Computed properties of SrMgIn2Zn2 (P-3m1)

SrMgIn2Zn2 was built from SrMgAg2Zn2 (P-3m1) by replacing Ag by In.

r2SCAN: meta-GGA DFT, gave the structure
HSE06: hybrid DFT, relaxed for itself

Computing times, on virtual CPUs of a shared Intel Xeon server
Method | k-points | One run
r2SCAN | 9×9×5 | 84 s on 1 CPU
r2SCAN+rVV10 | 9×9×5 | 45 s on 1 CPU
HSE03 | 7×7×4 | 1.9 min on 4 CPUs
HSE06 | 7×7×4 | 74 s on 4 CPUs
One run is the wall time to compute the 6-atom cell from scratch, at fixed geometry with those k-points, plus any analysis of its bands, orbitals and charges, which differs between methods.

The plasma energy is the unscreened one, from the bands' slopes on the Fermi surface, which was sampled on a fine grid of its own, and not on the k-mesh. It is not the plasmon's energy, which is shifted by transitions between bands. Among metals that have been measured, Drude fits to optical data mostly come within 10% of such values for simple and noble metals. They are up to about 40% lower for transition metals and their compounds, and lower still for strongly correlated ones. The mean over directions is a root mean square. The product ρλ of resistivity and mean free path follows from the Fermi surface alone, which was sampled on a fine grid of its own, and not on the k-mesh. It assumes one mean free path λ for all electrons, and gives neither ρ nor λ by itself. The smaller it is, the less resistivity a thin film's or wire's surfaces add. As a guide to real films it is rough: among metals that have been measured, fits to resistivity against thickness match it for some, and are larger for most, at times tenfold. The mean over directions is a harmonic one. HSE06 tends to make a metal's bands too wide and its moments too large, so a GGA is often nearer to measurement.

Trigonal, P-3m1 (No. 164), with a = 4.628 Å, c = 7.664 Å
Mg 1b (0, 0, 1/2)
Zn 2d (2/3, 1/3, 0.298)
Sr 1a (0, 0, 0)
In 2d (1/3, 2/3, 0.289)

Method | Formation energy (eV/atom) | Volume per atom (Å³) | Drude plasma energy (mean over directions), in eV | Resistivity times mean free path, ρλ (mean over directions), in 10⁻¹⁶ Ω m²
r2SCAN | −0.295 | 23.70 | 4.86 | 18.1
HSE06 | −0.251 | 24.28 | n/a | n/a

It has no band gap in r2SCAN. It has none in HSE03 or HSE06 either.

At 0 K, HSE06 finds no imaginary vibration at the zone centre.